Relaxed structures: In4AlP4Sb

In In4AlP4Sb, every Sb atom was replaced by As or Bi. Each began in the structure of In4AlP4Sb, and the atoms and the lattice relaxed within its symmetry.

In4AlP4As (Cm), held on the lattice of In4AlP4Sb, relaxed in PBE (VASP):
{"group": "Cm", "cell": {"a": 22.062, "b": 4.229, "c": 5.991, "beta": 105.44}, "sites": [["Al", "2a", 0.2966, 0.5, 0.7967], ["As", "2a", 0.3935, 0.5, 0.134], ["In", "2a", 0.0008, 0, 0.9965], ["In", "2a", 0.1025, 0.5, 0.5976], ["In", "2a", 0.204, 0, 0.2019], ["In", "2a", 0.3966, 0, 0.4107], ["P", "2a", 0.0011, 0.5, 0.7443], ["P", "2a", 0.1017, 0, 0.3436], ["P", "2a", 0.205, 0.5, 0.9448], ["P", "2a", 0.2982, 0, 0.58]]}
